Relaxed structures: HfWO4

Films of HfWO4 with (100) faces were cut to different thicknesses. Each has the bulk's composition, and bare surfaces. Indices refer to the conventional cell of the ordered crystal (Cmmm). On the tetragonal axes of the simpler crystal in which Hf and W aren't told apart, (100) is of the type {110}. The in-plane lattice was held at the bulk's, and all atoms relaxed.

The (100) surface of HfWO4 (Cmmm), 6.8 Å film, relaxed in r2SCAN (VASP):
12
Lattice="3.0492 0 0 0 6.9341 0 0 0 19.1598" pbc="T T F"
O 1.525 3.467 6.322
Hf 0 3.467 7.478
O 0 1.282 7.679
O 0 5.652 7.679
W 1.525 0 8.202
O 1.525 3.467 9.092
O 1.525 0 10.068
W 1.525 3.467 10.958
O 0 2.185 11.481
O 0 4.749 11.481
Hf 0 0 11.682
O 1.525 0 12.838

The (100) surface of HfWO4 (Cmmm), 10.2 Å film, relaxed in r2SCAN (VASP):
18
Lattice="3.0492 0 0 0 6.9341 0 0 0 22.5447" pbc="T T F"
O 1.525 3.467 6.533
O 0 1.283 7.562
O 0 5.651 7.562
Hf 0 3.467 7.692
W 1.525 0 7.978
O 1.525 3.467 9.322
O 1.525 0 9.866
Hf 0 0 11.272
O 0 2.06 11.272
W 1.525 3.467 11.272
O 0 4.874 11.272
O 1.525 0 12.679
O 1.525 3.467 13.223
W 1.525 0 14.567
Hf 0 3.467 14.853
O 0 1.283 14.983
O 0 5.651 14.983
O 1.525 3.467 16.011

The (100) surface of HfWO4 (Cmmm), 10.2 Å film, relaxed in PBEsol (Quantum ESPRESSO):
18
Lattice="3.021 0 0 0 6.9486 0 0 0 22.5447" pbc="T T F"
O 1.51 3.474 6.513
O 0 1.287 7.542
O 0 5.662 7.542
Hf 0 3.474 7.696
W 1.51 0 7.948
O 1.51 3.474 9.318
O 1.51 0 9.814
Hf 0 0 11.272
O 0 2.07 11.272
W 1.51 3.474 11.272
O 0 4.879 11.272
O 1.51 0 12.731
O 1.51 3.474 13.227
W 1.51 0 14.597
Hf 0 3.474 14.849
O 0 1.287 15.003
O 0 5.662 15.003
O 1.51 3.474 16.031

The (100) surface of HfWO4 (Cmmm), 13.5 Å film, relaxed in r2SCAN (VASP):
24
Lattice="3.0492 0 0 0 6.9341 0 0 0 25.9296" pbc="T T F"
O 1.525 3.467 6.35
Hf 0 3.467 7.511
O 0 1.271 7.622
O 0 5.663 7.622
W 1.525 0 8.12
O 1.525 3.467 9.105
O 1.525 0 10.004
W 1.525 3.467 11.015
O 0 2.086 11.301
O 0 4.848 11.301
Hf 0 0 11.5
O 1.525 0 12.778
O 1.525 3.467 13.152
Hf 0 3.467 14.429
O 0 1.381 14.628
O 0 5.553 14.628
W 1.525 0 14.915
O 1.525 3.467 15.926
O 1.525 0 16.824
W 1.525 3.467 17.81
O 0 2.196 18.307
O 0 4.738 18.307
Hf 0 0 18.419
O 1.525 0 19.58
